Crystal record: In4ISe2S (Cm)

This crystal was built from In4TeSe2S (Cm; itself made from InTe by substitution) by replacing Te by I.

How was it computed?
The geometry is from PBE (GPAW, 550 eV cutoff) under symmetry constraints. Values from the machine-learned potential MACE-MPA-0 follow a separate relaxation.

Computing times, on virtual CPUs of a shared server
Method | k-points | One run
PBE (GPAW) | 7×7×6 | 2.8 min on 8 CPUs
MACE-MPA-0 | n/a | under 1 s on 1 CPU
One run is the wall time to compute the 8-atom cell from scratch, at fixed geometry with those k-points, plus any analysis of its bands, orbitals and charges, which differs between methods.

A machine-learned potential finds that this structure, once disturbed, distorts and gains at least 57 meV per atom. The density of states is a broadened average over interpolated bands, and can be 20% or more from the value at the Fermi level itself. The formation energy's elemental references include the I2 molecule and the S8 molecule.

Where are the atoms?
The crystal is monoclinic (Cm). Its primitive cell in extended XYZ format, in Å:
8
Lattice="5.9647 -3.5178 -0.0638 5.9647 3.5178 -0.0638 -6.0303 0 6.1954" pbc="T T T"
S 1.017 0 2.788
Se 5.023 0 2.913
Se 8.923 0 0.834
In 5.933 -1.777 0.334
In 5.933 1.777 0.334
In 2.938 1.666 2.806
In 2.938 -1.666 2.806
I -3.078 0 5.259

What does the calculation predict?
Property | PBE | MACE-MPA-0
Formation energy (eV/atom) | −0.342 | −0.395
Volume per atom (Å³) | 32.16 | 32.05
Density of states at E_F (states/eV per atom) | 0.50 | n/a

It has no band gap in PBE.

What is known of its stability?
At 0 K, MACE-MPA-0 finds a vibration that is very soft or unstable.